Crystal record: Mg2Cd2Sn2Se5S (Cm)

Mg2Cd2Sn2Se5S was modelled from MgCdSnS3 (P3m1; itself made from CdS by substitution) by replacing 83.3% of the S by Se in an ordered pattern.

Our DFT code relaxed the cell in HSE06, with our DFT code's soft PAW datasets, plane waves to 420 eV, Gaussian smearing of 0.02 eV. A copy was also relaxed with r2SCAN (our DFT code) and the machine-learned potential PET-OMat-S.

Computing times, on virtual CPUs of a shared AMD EPYC server
Method | k-points | One run
HSE06 (our DFT code) | 6×6×6 | 3.3 min on 12 CPUs
r2SCAN (our DFT code) | 6×6×6 | 2.9 min on 2 CPUs
mBEEF (VASP) | 6×6×6 | not given
r2SCAN+D3(BJ)-ATM (our DFT code) | 6×6×6 | 2.2 min on 2 CPUs
PET-OMat-S | n/a | under 1 s on 1 CPU
One run is the wall time to compute the 12-atom cell from scratch, at fixed geometry with those k-points, plus any analysis of its bands, orbitals and charges, which differs between methods.

The formation energy's elemental references include the S8 molecule.

The crystal is monoclinic (Cm). Its primitive cell in extended XYZ format, in Å:
12
Lattice="0 0 4.0233 0.0055 -6.971 0 9.931 3.4777 -2.0117" pbc="T T T"
Mg 6.764 2.239 0
Mg 6.722 -1.075 2.012
Se 8.207 -2.32 0
Se 5.209 -3.507 2.012
Se 5.225 0.003 0
Se 1.512 -4.635 0
Se 1.449 -1.191 2.012
S 8.166 1.157 2.012
Cd 9.825 3.437 2.012
Cd 9.779 0.029 0
Sn 3.363 -2.353 0
Sn 3.326 -5.781 2.012

Sn has 6 Se at 2.94 to 3.03 Å.

Property | HSE06 | r2SCAN | PET-OMat-S
Band gap (eV) | 0.70 | 0.48 | n/a
Formation energy (eV/atom) | −0.781 | −0.827 | −0.698
Volume per atom (Å³) | 23.22 | 23.25 | 23.79
Bulk modulus (GPa) | n/a | n/a | 55
Harmonic-mean hole mass (m_e) | n/a | 0.46 | n/a
Shear modulus (GPa) | n/a | n/a | 24

In HSE06 the gap is indirect. PBEsol in our DFT code disagrees on the band gap, giving 0.09 eV. Local-orbital LDA in the program GPAW disagrees on the band gap, giving 0.11 eV.

At 0 K, PBEsol in our DFT code finds no imaginary vibration at the zone centre.